Crystal record: In3AlGa2N6 (P31m)

In3AlGa2N6 was derived from InBN2 (P3m1; itself made from InN by substitution) by replacing B by Ga, then replacing 33.3% of the Ga by Al in an ordered pattern.

How was it computed?
The geometry is from PBEsol (our DFT code, 420 eV cutoff) under symmetry constraints. Single-point runs followed with G0W0@PBE (VASP). Values from the machine-learned potential PET-OMat-S follow a separate relaxation.

Computing times, on virtual CPUs of a shared Intel Xeon (Granite Rapids) server
Method | k-points | One run
PBEsol (our DFT code) | 5×5×5 | 57 s on 1 CPU
rSCAN (VASP) | 5×5×5 | not given
HSEsol (our DFT code) | 3×3×3 | 52 s on 2 CPUs
G0W0@PBE (VASP) | 2×2×2 | not given
PET-OMat-S | n/a | under 1 s on 1 CPU
One run is the wall time to compute the 12-atom cell from scratch, at fixed geometry with those k-points, plus any analysis of its bands, orbitals and charges, which differs between methods.

The G0W0@PBE gap is rough, as its k-mesh is coarse.

What does the calculation predict?
Property | Method and value
Band gap (eV) | PBEsol gives 0.56, G0W0@PBE gives 1.11
Formation energy (eV/atom) | PBEsol gives −0.352, PET-OMat-S gives −0.313
Volume per atom (Å³) | PBEsol gives 13.22, PET-OMat-S gives 13.69
Bulk modulus (GPa) | PBEsol gives 157, PET-OMat-S gives 139
Harmonic-mean electron mass (m_e) | PBEsol gives 0.090
Harmonic-mean hole mass (m_e) | PBEsol gives 0.25

In PBEsol the gap is direct in this ordered cell; the valence edge is mainly N p; the conduction edge is mainly N s and In s. The hybrid HSEsol in our DFT code disagrees on the band gap, giving 1.64 eV. The tight-binding model GFN1-xTB disagrees on the bulk modulus, giving 85 GPa.

What is known of its stability?
At 0 K, PBEsol finds no imaginary vibration at the zone centre.

Where are the atoms?
Trigonal, P31m (No. 157), with a = 5.781 Å, c = 5.481 Å
Al 1a (0, 0, 0.495)
Ga 2b (1/3, 2/3, 0.496)
N 1a (0, 0, 0.155), 2b (1/3, 2/3, 0.145), 3c (0, 0.3254, 0.600)
In 3c (0, 0.3310, 0.996)